Crystal record: Sc4SbTe3 (Pmm2)

This crystal was modelled from Sc4SbSe3 (Pmm2) by replacing Se by Te.

The geometry is from r2SCAN (our DFT code, 500 eV cutoff) under symmetry constraints. Values from the hybrid HSE06 (our DFT code) and PBEsol (our DFT code) follow a separate relaxation.

Computing times, on virtual CPUs of a shared AMD EPYC server
Method | k-points | One run
r2SCAN (our DFT code) | 10×6×6 | 2.4 min on 1 CPU
PBEsol (our DFT code) | 10×6×6 | 77 s on 1 CPU
r2SCAN-L (VASP) | 10×6×6 | not given
r2SCAN+D3(BJ)-ATM (our DFT code) | 10×6×6 | 96 s on 1 CPU
HSE06 (our DFT code) | 8×5×5 | 63 s on 6 CPUs
HISS (our DFT code) | 8×5×5 | 71 s on 6 CPUs
One run is the wall time to compute the 8-atom cell from scratch, at fixed geometry with those k-points, plus any analysis of its bands, orbitals and charges, which differs between methods.

HSE06 tends to make a metal's bands too wide and its moments too large, so a GGA is often nearer to measurement. The density of states is a broadened average over interpolated bands, and can be 20% or more from the value at the Fermi level itself. A review of the runs doubts the density of states from HSE06 (our DFT code) and HISS (our DFT code), as the k-mesh, or the interpolation on it, may be too coarse.

The crystal is orthorhombic (Pmm2). Its primitive cell in JSON:
{"lattice_angstrom": [[4.183, 0.0, 0.0], [0.0, 6.8219, 0.0], [0.0, 0.0, 7.2465]], "species": ["Sc", "Sc", "Sc", "Sc", "Te", "Te", "Te", "Sb"], "fractional": [[0.0, 0.2469, 0.9863], [0.0, 0.7531, 0.9863], [0.5, 0.2455, 0.4971], [0.5, 0.7545, 0.4971], [0.0, 0.5, 0.3236], [0.5, 0.0, 0.1587], [0.5, 0.5, 0.8263], [0.0, 0.0, 0.6579]]}

At 0 K, PBEsol finds no imaginary vibration at the zone centre.

Property | Method and value
Formation energy (eV/atom) | r2SCAN gives −1.332, HSE06 gives −1.312, PBEsol gives −1.189
Volume per atom (Å³) | r2SCAN gives 25.85, HSE06 gives 25.54, PBEsol gives 24.78
Bulk modulus (GPa) | r2SCAN gives 67, PBEsol gives 70
Density of states at E_F (states/eV per atom) | r2SCAN gives 0.57, HSE06 gives 0.35, PBEsol gives 0.64
Shear modulus (GPa) | r2SCAN gives 40, PBEsol gives 40
Debye temperature from elasticity (K) | r2SCAN gives 302, PBEsol gives 299

It has no band gap in r2SCAN, and the states at the Fermi level are mainly Sc d. It has none in HSE06 or HISS either.